Relaxed structures: ZnBF5

In ZnBF5, one Zn atom in 4 was replaced by Ga, Au or Bi. All runs used one cell of 28 atoms, in which the atoms and the lattice relaxed.

Ga substituting for Zn in ZnBF5 (C2/c), 1 in 4, spin-polarized, relaxed in HSE06:
{"group": "P-1", "cell": {"a": 7.176, "b": 7.618, "c": 7.699, "alpha": 65.38, "beta": 88.71, "gamma": 86.44}, "sites": [["B", "2i", 0.1294, 0.2209, 0.5269], ["B", "2i", 0.3874, 0.2851, 0.9595], ["F", "2i", 0.0062, 0.197, 0.6774], ["F", "2i", 0.0275, 0.2532, 0.3626], ["F", "2i", 0.1243, 0.7936, 0.9442], ["F", "2i", 0.2356, 0.3796, 0.4921], ["F", "2i", 0.2478, 0.0539, 0.574], ["F", "2i", 0.2534, 0.4398, 0.9169], ["F", "2i", 0.2985, 0.1174, 0.9908], ["F", "2i", 0.3702, 0.6985, 0.5481], ["F", "2i", 0.4852, 0.2598, 0.1242], ["F", "2i", 0.4888, 0.6731, 0.1942], ["Ga", "1a", 0, 0, 0], ["Zn", "1h", 0.5, 0.5, 0.5], ["Zn", "2i", 0.2486, 0.7455, 0.7461]]}

Ga substituting for Zn in ZnBF5 (C2/c), 1 in 4, spin-polarized, relaxed in PBEsol:
{"group": "P-1", "cell": {"a": 7.012, "b": 7.559, "c": 7.638, "alpha": 65.71, "beta": 88.38, "gamma": 86.79}, "sites": [["B", "2i", 0.1279, 0.2156, 0.5317], ["B", "2i", 0.3849, 0.2889, 0.9558], ["F", "2i", 0.0085, 0.816, 0.3207], ["F", "2i", 0.0339, 0.2437, 0.3613], ["F", "2i", 0.1274, 0.7856, 0.9522], ["F", "2i", 0.2264, 0.3824, 0.5029], ["F", "2i", 0.2411, 0.4392, 0.9077], ["F", "2i", 0.2584, 0.0539, 0.5819], ["F", "2i", 0.3015, 0.114, 0.986], ["F", "2i", 0.3736, 0.705, 0.5436], ["F", "2i", 0.4759, 0.2698, 0.1249], ["F", "2i", 0.481, 0.6663, 0.1956], ["Ga", "1a", 0, 0, 0], ["Zn", "1h", 0.5, 0.5, 0.5], ["Zn", "2i", 0.2495, 0.7455, 0.7467]]}

Ga substituting for Zn in ZnBF5 (C2/c), 1 in 4, spin-polarized, relaxed in r2SCAN:
{"group": "P-1", "cell": {"a": 6.946, "b": 7.498, "c": 7.639, "alpha": 65.55, "beta": 88.78, "gamma": 86.71}, "sites": [["B", "2i", 0.1273, 0.2175, 0.5326], ["B", "2i", 0.3866, 0.2875, 0.9536], ["F", "2i", 0.0106, 0.8135, 0.3225], ["F", "2i", 0.0348, 0.2407, 0.3625], ["F", "2i", 0.1256, 0.7836, 0.953], ["F", "2i", 0.2235, 0.387, 0.5018], ["F", "2i", 0.2395, 0.4375, 0.9017], ["F", "2i", 0.2609, 0.0557, 0.5877], ["F", "2i", 0.3063, 0.1102, 0.9849], ["F", "2i", 0.3758, 0.708, 0.5435], ["F", "2i", 0.476, 0.2723, 0.1224], ["F", "2i", 0.4781, 0.6667, 0.1959], ["Ga", "1a", 0, 0, 0], ["Zn", "1h", 0.5, 0.5, 0.5], ["Zn", "2i", 0.2495, 0.746, 0.7467]]}

Au substituting for Zn in ZnBF5 (C2/c), 1 in 4, spin-polarized, relaxed in HSE06:
{"group": "P-1", "cell": {"a": 7.361, "b": 7.642, "c": 7.651, "alpha": 113.96, "beta": 95.17, "gamma": 90.27}, "sites": [["Au", "1a", 0, 0, 0], ["B", "2i", 0.1375, 0.5279, 0.7788], ["B", "2i", 0.3994, 0.957, 0.7111], ["F", "2i", 0.0259, 0.6741, 0.7769], ["F", "2i", 0.0282, 0.3668, 0.7532], ["F", "2i", 0.1229, 0.9489, 0.2165], ["F", "2i", 0.2444, 0.5886, 0.9568], ["F", "2i", 0.251, 0.4795, 0.6318], ["F", "2i", 0.2592, 0.9121, 0.5585], ["F", "2i", 0.3251, 0.9867, 0.8779], ["F", "2i", 0.3553, 0.5405, 0.3045], ["F", "2i", 0.4817, 0.1955, 0.3353], ["F", "2i", 0.4966, 0.1235, 0.7294], ["Zn", "1h", 0.5, 0.5, 0.5], ["Zn", "2i", 0.2451, 0.7442, 0.2599]]}

Au substituting for Zn in ZnBF5 (C2/c), 1 in 4, spin-polarized, relaxed in PBEsol:
{"group": "P-1", "cell": {"a": 7.21, "b": 7.558, "c": 7.594, "alpha": 113.21, "beta": 95.13, "gamma": 90.26}, "sites": [["Au", "1a", 0, 0, 0], ["B", "2i", 0.1364, 0.5346, 0.7846], ["B", "2i", 0.3979, 0.9506, 0.7055], ["F", "2i", 0.0118, 0.677, 0.7833], ["F", "2i", 0.0334, 0.3698, 0.7714], ["F", "2i", 0.1257, 0.9576, 0.2248], ["F", "2i", 0.242, 0.4861, 0.6275], ["F", "2i", 0.2487, 0.9018, 0.5561], ["F", "2i", 0.2562, 0.6027, 0.9574], ["F", "2i", 0.3296, 0.9736, 0.876], ["F", "2i", 0.3574, 0.5355, 0.297], ["F", "2i", 0.4729, 0.1977, 0.346], ["F", "2i", 0.4878, 0.1239, 0.7209], ["Zn", "1h", 0.5, 0.5, 0.5], ["Zn", "2i", 0.2466, 0.7451, 0.2586]]}

Au substituting for Zn in ZnBF5 (C2/c), 1 in 4, spin-polarized, relaxed in r2SCAN:
{"group": "P-1", "cell": {"a": 7.184, "b": 7.487, "c": 7.564, "alpha": 113.25, "beta": 91.09, "gamma": 94.67}, "sites": [["Au", "1a", 0, 0, 0], ["B", "2i", 0.1356, 0.7798, 0.5346], ["B", "2i", 0.3978, 0.7095, 0.9481], ["F", "2i", 0.0134, 0.776, 0.675], ["F", "2i", 0.0314, 0.7729, 0.3722], ["F", "2i", 0.1275, 0.2268, 0.9569], ["F", "2i", 0.2403, 0.6195, 0.4816], ["F", "2i", 0.2477, 0.5597, 0.8947], ["F", "2i", 0.2569, 0.9532, 0.6068], ["F", "2i", 0.3304, 0.8838, 0.9741], ["F", "2i", 0.3614, 0.293, 0.5361], ["F", "2i", 0.4738, 0.3408, 0.1984], ["F", "2i", 0.4871, 0.7201, 0.1201], ["Zn", "1h", 0.5, 0.5, 0.5], ["Zn", "2i", 0.2477, 0.2576, 0.7443]]}

Bi substituting for Zn in ZnBF5 (C2/c), 1 in 4, spin-polarized, relaxed in HSE06:
{"group": "P-1", "cell": {"a": 7.506, "b": 7.795, "c": 7.824, "alpha": 94.93, "beta": 92.51, "gamma": 116.11}, "sites": [["B", "2i", 0.0204, 0.2774, 0.5837], ["B", "2i", 0.4864, 0.2247, 0.8375], ["Bi", "1a", 0, 0, 0], ["F", "2i", 0.0263, 0.8939, 0.3554], ["F", "2i", 0.0696, 0.4233, 0.7233], ["F", "2i", 0.078, 0.7747, 0.8765], ["F", "2i", 0.1438, 0.7313, 0.518], ["F", "2i", 0.1844, 0.3295, 0.4834], ["F", "2i", 0.304, 0.2186, 0.8856], ["F", "2i", 0.3715, 0.6908, 0.0216], ["F", "2i", 0.4549, 0.6657, 0.2988], ["F", "2i", 0.4601, 0.0376, 0.7891], ["F", "2i", 0.4733, 0.6739, 0.6703], ["Zn", "1h", 0.5, 0.5, 0.5], ["Zn", "2i", 0.2665, 0.719, 0.7631]]}

Bi substituting for Zn in ZnBF5 (C2/c), 1 in 4, spin-polarized, relaxed in PBEsol:
{"group": "P-1", "cell": {"a": 7.329, "b": 7.551, "c": 7.814, "alpha": 92.81, "beta": 93.36, "gamma": 113.59}, "sites": [["B", "2i", 0.0362, 0.2764, 0.5862], ["B", "2i", 0.4884, 0.2277, 0.8571], ["Bi", "1a", 0, 0, 0], ["F", "2i", 0.0337, 0.1107, 0.6527], ["F", "2i", 0.0489, 0.7664, 0.8475], ["F", "2i", 0.0717, 0.4219, 0.7222], ["F", "2i", 0.1491, 0.758, 0.5046], ["F", "2i", 0.1895, 0.3481, 0.4727], ["F", "2i", 0.3179, 0.2395, 0.927], ["F", "2i", 0.349, 0.6916, 0.0181], ["F", "2i", 0.4509, 0.0327, 0.8127], ["F", "2i", 0.4702, 0.6677, 0.289], ["F", "2i", 0.4719, 0.6819, 0.6628], ["Zn", "1h", 0.5, 0.5, 0.5], ["Zn", "2i", 0.2573, 0.7206, 0.7536]]}

Bi substituting for Zn in ZnBF5 (C2/c), 1 in 4, spin-polarized, relaxed in r2SCAN:
{"group": "P-1", "cell": {"a": 7.128, "b": 7.357, "c": 7.867, "alpha": 91.73, "beta": 93.92, "gamma": 114.74}, "sites": [["B", "2i", 0.0139, 0.2561, 0.5832], ["B", "2i", 0.4972, 0.234, 0.848], ["Bi", "1a", 0, 0, 0], ["F", "2i", 0.0042, 0.0853, 0.6551], ["F", "2i", 0.0305, 0.7504, 0.8506], ["F", "2i", 0.0415, 0.4048, 0.7136], ["F", "2i", 0.1703, 0.7819, 0.5186], ["F", "2i", 0.1815, 0.3326, 0.4805], ["F", "2i", 0.3218, 0.2573, 0.8995], ["F", "2i", 0.3387, 0.6751, 0.0253], ["F", "2i", 0.449, 0.6767, 0.3059], ["F", "2i", 0.45, 0.0287, 0.8255], ["F", "2i", 0.4701, 0.667, 0.6781], ["Zn", "1h", 0.5, 0.5, 0.5], ["Zn", "2i", 0.2504, 0.7094, 0.7638]]}
